Relaxed structures: In4AlP4As

In In4AlP4As, one In atom in 12 (site 3 of 4) was replaced by Zn, Cd or Sn. All runs used one cell of 30 atoms, in which the atoms and the lattice relaxed.

In4AlP4As (Imm2), relaxed in r2SCAN:
{"group": "Imm2", "cell": {"a": 4.134, "b": 4.145, "c": 29.329}, "sites": [["Al", "2a", 0, 0, 0.4025], ["As", "2b", 0, 0.5, 0.3566], ["In", "2a", 0, 0, 0.2001], ["In", "2a", 0, 0, 0.5985], ["In", "2a", 0, 0, 0.8019], ["In", "2a", 0, 0, 0.9968], ["P", "2b", 0, 0.5, 0.1494], ["P", "2b", 0, 0.5, 0.5477], ["P", "2b", 0, 0.5, 0.7511], ["P", "2b", 0, 0.5, 0.9454]]}

In4AlP4As (Imm2), relaxed in r2SCAN+D3(BJ)-ATM:
{"group": "Imm2", "cell": {"a": 4.119, "b": 4.13, "c": 29.221}, "sites": [["Al", "2a", 0, 0, 0.4026], ["As", "2b", 0, 0.5, 0.3567], ["In", "2a", 0, 0, 0.2001], ["In", "2a", 0, 0, 0.5984], ["In", "2a", 0, 0, 0.8019], ["In", "2a", 0, 0, 0.9968], ["P", "2b", 0, 0.5, 0.1494], ["P", "2b", 0, 0.5, 0.5477], ["P", "2b", 0, 0.5, 0.7511], ["P", "2b", 0, 0.5, 0.9454]]}

Zn substituting for In (site 3 of 4) in In4AlP4As (Imm2), 1 in 12, relaxed in r2SCAN:
30
Lattice="4.0847 4.1277 0 8.1651 -4.1234 0 2.0424 2.0639 -14.6576" pbc="T T T"
P 4.086 2.075 -13.226
P 8.167 2.066 -13.221
P 12.249 2.057 -13.226
In 8.206 -0.005 -11.726
In 4.085 4.128 -11.694
In 8.129 4.137 -11.726
P 6.125 0.002 -10.257
P 10.212 -0.111 -10.18
P 6.122 4.243 -10.18
In 10.249 2.026 -8.809
Zn 2.042 2.064 -8.813
In 6.085 2.106 -8.809
P 8.283 -2.064 -7.381
P 3.967 2.068 -7.381
P 8.167 2.066 -7.305
In 4.073 0.04 -5.876
In 8.177 -0.036 -5.876
In 4.085 4.128 -5.909
As 2.03 -0.003 -4.223
As 6.125 0.002 -4.23
As 10.22 0.007 -4.223
Al 6.122 -2.06 -2.87
Al 2.042 2.064 -2.869
Al 6.127 2.064 -2.87
P 8.163 -2.056 -1.592
P 4.087 2.061 -1.592
P 8.167 2.066 -1.594
In 4.084 -0.002 -0.072
In 8.166 0.007 -0.072
In 4.085 4.128 -0.074

Zn substituting for In (site 3 of 4) in In4AlP4As (Imm2), 1 in 12, relaxed in PBEsol:
30
Lattice="4.0687 4.11 0 8.1373 -4.1098 0 2.0344 2.055 -14.5805" pbc="T T T"
P 12.204 2.044 -13.15
P 4.071 2.066 -13.15
P 8.137 2.055 -13.146
In 8.178 -0.007 -11.661
In 8.097 4.118 -11.661
In 4.069 4.11 -11.627
P 6.103 0 -10.204
P 10.176 -0.12 -10.121
P 6.099 4.23 -10.121
In 10.211 2.014 -8.763
Zn 2.034 2.055 -8.768
In 6.064 2.096 -8.763
P 8.261 -2.059 -7.356
P 3.945 2.059 -7.356
P 8.137 2.055 -7.272
In 4.058 0.041 -5.853
In 8.148 -0.041 -5.853
In 4.069 4.11 -5.889
As 2.021 -0.003 -4.21
As 6.103 0 -4.216
As 10.185 0.003 -4.21
Al 6.101 -2.054 -2.853
Al 2.034 2.055 -2.852
Al 6.105 2.054 -2.853
P 8.135 -2.051 -1.576
P 4.071 2.051 -1.576
P 8.137 2.055 -1.577
In 4.069 -0.004 -0.066
In 8.137 0.004 -0.066
In 4.069 4.11 -0.068

Cd substituting for In (site 3 of 4) in In4AlP4As (Imm2), 1 in 12, relaxed in r2SCAN:
30
Lattice="4.1042 4.1476 0 8.2043 -4.1437 0 2.0521 2.0738 -14.7504" pbc="T T T"
P 8.206 2.076 -13.353
P 4.1 2.069 -13.337
P 12.313 2.083 -13.337
In 8.223 0.015 -11.841
In 4.104 4.148 -11.838
In 8.189 4.137 -11.841
P 6.154 0.002 -10.341
P 10.262 0.003 -10.344
P 6.151 4.149 -10.344
Cd 2.052 2.074 -8.866
In 6.135 2.09 -8.871
In 10.277 2.062 -8.871
P 8.202 -2.075 -7.325
P 4.106 2.079 -7.325
P 8.206 2.076 -7.343
In 4.113 0.013 -5.873
In 8.195 -0.009 -5.873
In 4.104 4.148 -5.869
As 2.058 0.002 -4.223
As 6.154 0.002 -4.211
As 10.25 0.002 -4.223
Al 6.155 -2.075 -2.869
Al 2.052 2.074 -2.873
Al 6.154 2.079 -2.869
P 8.207 -2.073 -1.602
P 4.101 2.077 -1.602
P 8.206 2.076 -1.602
In 4.096 0.002 -0.09
In 8.212 0.002 -0.09
In 4.104 4.148 -0.087

Cd substituting for In (site 3 of 4) in In4AlP4As (Imm2), 1 in 12, relaxed in PBEsol:
30
Lattice="4.0898 4.1309 0 8.1742 -4.1255 0 2.0449 2.0654 -14.6704" pbc="T T T"
P 4.086 2.061 -13.258
P 8.177 2.068 -13.275
P 12.268 2.075 -13.258
In 8.195 0.015 -11.772
In 4.09 4.131 -11.768
In 8.159 4.121 -11.772
P 6.132 0.003 -10.284
P 10.225 -0.005 -10.28
P 6.129 4.142 -10.28
Cd 2.045 2.065 -8.817
In 6.114 2.082 -8.822
In 10.24 2.054 -8.822
P 8.183 -2.065 -7.301
P 4.081 2.071 -7.301
P 8.177 2.068 -7.309
In 4.099 0.016 -5.85
In 8.165 -0.01 -5.85
In 4.09 4.131 -5.848
As 2.05 0.002 -4.21
As 6.132 0.003 -4.197
As 10.214 0.003 -4.21
Al 6.132 -2.066 -2.852
Al 2.045 2.065 -2.856
Al 6.132 2.072 -2.852
P 8.177 -2.064 -1.585
P 4.087 2.069 -1.585
P 8.177 2.068 -1.586
In 4.081 0.003 -0.085
In 8.183 0.003 -0.085
In 4.09 4.131 -0.081

Sn substituting for In (site 3 of 4) in In4AlP4As (Imm2), 1 in 12, relaxed in r2SCAN:
30
Lattice="4.15 4.1557 0 8.2995 -4.1553 0 2.075 2.0778 -14.7218" pbc="T T T"
P 4.148 2.074 -13.329
P 8.3 2.078 -13.333
P 12.451 2.082 -13.329
In 4.15 4.156 -11.855
In 8.284 0.004 -11.845
In 8.316 4.152 -11.845
P 10.373 0.028 -10.355
P 6.226 4.128 -10.355
P 6.225 0 -10.327
Sn 2.075 2.078 -8.821
In 6.238 2.071 -8.829
In 10.362 2.085 -8.829
P 8.26 -2.078 -7.3
P 4.189 2.079 -7.3
P 8.3 2.078 -7.324
In 4.158 -0.014 -5.813
In 8.291 0.014 -5.813
In 4.15 4.156 -5.799
As 2.083 0.003 -4.21
As 6.225 0 -4.202
As 10.367 -0.003 -4.21
Al 6.226 -2.08 -2.859
Al 2.075 2.078 -2.86
Al 6.224 2.08 -2.859
P 8.301 -2.079 -1.612
P 4.149 2.079 -1.612
P 8.3 2.078 -1.609
In 4.149 0.003 -0.103
In 8.301 -0.003 -0.103
In 4.15 4.156 -0.104

Sn substituting for In (site 3 of 4) in In4AlP4As (Imm2), 1 in 12, relaxed in PBEsol:
30
Lattice="4.1367 4.1415 0 8.2653 -4.1333 0 2.0684 2.0707 -14.6486" pbc="T T T"
P 4.135 2.069 -13.259
P 8.269 2.075 -13.26
P 12.404 2.08 -13.259
In 8.251 0.006 -11.784
In 4.137 4.141 -11.794
In 8.288 4.143 -11.784
P 6.201 0.004 -10.277
P 10.333 0.028 -10.3
P 6.206 4.122 -10.3
Sn 2.068 2.071 -8.78
In 6.215 2.067 -8.788
In 10.324 2.083 -8.788
P 8.234 -2.065 -7.273
P 4.167 2.073 -7.273
P 8.269 2.075 -7.292
In 4.139 -0.012 -5.791
In 8.263 0.02 -5.791
In 4.137 4.141 -5.776
As 2.074 0.004 -4.194
As 6.201 0.004 -4.19
As 10.328 0.004 -4.194
Al 6.2 -2.067 -2.841
Al 2.068 2.071 -2.84
Al 6.202 2.075 -2.841
P 8.267 -2.064 -1.597
P 4.135 2.073 -1.597
P 8.269 2.075 -1.595
In 4.134 0.005 -0.098
In 8.268 0.003 -0.098
In 4.137 4.141 -0.1

Sn substituting for In (site 3 of 4) in In4AlP4As (Imm2), 1 in 12, relaxed in r2SCAN+D3(BJ)-ATM:
30
Lattice="4.1351 4.1398 0 8.2706 -4.1403 0 2.0675 2.0699 -14.665" pbc="T T T"
P 4.133 2.066 -13.278
P 8.27 2.07 -13.282
P 12.407 2.074 -13.278
In 8.254 0.003 -11.799
In 4.135 4.14 -11.809
In 8.287 4.136 -11.799
P 6.203 0 -10.287
P 10.337 0.026 -10.316
P 6.204 4.113 -10.316
Sn 2.068 2.07 -8.786
In 6.215 2.064 -8.795
In 10.325 2.076 -8.795
P 8.231 -2.071 -7.272
P 4.175 2.071 -7.272
P 8.27 2.07 -7.296
In 4.144 -0.014 -5.79
In 8.262 0.014 -5.79
In 4.135 4.14 -5.776
As 2.075 0.003 -4.193
As 6.203 0 -4.185
As 10.33 -0.004 -4.193
Al 6.204 -2.073 -2.848
Al 2.068 2.07 -2.848
Al 6.202 2.072 -2.848
P 8.271 -2.072 -1.607
P 4.134 2.072 -1.607
P 8.27 2.07 -1.604
In 4.134 0.003 -0.103
In 8.272 -0.004 -0.103
In 4.135 4.14 -0.104
